Relaxed structures: PbSiCSn

Hydrostatic pressure was applied to PbSiCSn. The atoms and the lattice relaxed at each pressure.

PbSiCSn (P3m1), at 2 GPa, relaxed in rev-vdW-DF2 (VASP):
{"group": "P3m1", "cell": {"a": 3.259, "c": 25.739}, "sites": [["C", "1b", "1/3", "2/3", 0.3107], ["C", "1c", "2/3", "1/3", 0.1892], ["C", "1c", "2/3", "1/3", 0.407], ["Pb", "1b", "1/3", "2/3", 0.538], ["Pb", "1b", "1/3", "2/3", 0.9809], ["Pb", "1c", "2/3", "1/3", 0.7462], ["Si", "1b", "1/3", "2/3", 0.429], ["Si", "1c", "2/3", "1/3", 0.3319], ["Si", "1c", "2/3", "1/3", 0.6327], ["Sn", "1b", "1/3", "2/3", 0.2232], ["Sn", "1b", "1/3", "2/3", 0.8576], ["Sn", "1c", "2/3", "1/3", 0.1037]]}

PbSiCSn (P3m1), at 4 GPa, relaxed in rev-vdW-DF2 (VASP):
{"group": "P3m1", "cell": {"a": 3.237, "c": 25.471}, "sites": [["C", "1b", "1/3", "2/3", 0.3106], ["C", "1c", "2/3", "1/3", 0.1879], ["C", "1c", "2/3", "1/3", 0.4076], ["Pb", "1b", "1/3", "2/3", 0.5389], ["Pb", "1b", "1/3", "2/3", 0.9808], ["Pb", "1c", "2/3", "1/3", 0.7465], ["Si", "1b", "1/3", "2/3", 0.4297], ["Si", "1c", "2/3", "1/3", 0.3319], ["Si", "1c", "2/3", "1/3", 0.6335], ["Sn", "1b", "1/3", "2/3", 0.2226], ["Sn", "1b", "1/3", "2/3", 0.8579], ["Sn", "1c", "2/3", "1/3", 0.1021]]}

PbSiCSn (P3m1), at 8 GPa, relaxed in rev-vdW-DF2 (VASP):
{"group": "P3m1", "cell": {"a": 3.2, "c": 25.022}, "sites": [["C", "1b", "1/3", "2/3", 0.3105], ["C", "1c", "2/3", "1/3", 0.186], ["C", "1c", "2/3", "1/3", 0.4087], ["Pb", "1b", "1/3", "2/3", 0.5402], ["Pb", "1b", "1/3", "2/3", 0.9805], ["Pb", "1c", "2/3", "1/3", 0.747], ["Si", "1b", "1/3", "2/3", 0.431], ["Si", "1c", "2/3", "1/3", 0.3322], ["Si", "1c", "2/3", "1/3", 0.6345], ["Sn", "1b", "1/3", "2/3", 0.2218], ["Sn", "1b", "1/3", "2/3", 0.8582], ["Sn", "1c", "2/3", "1/3", 0.0995]]}
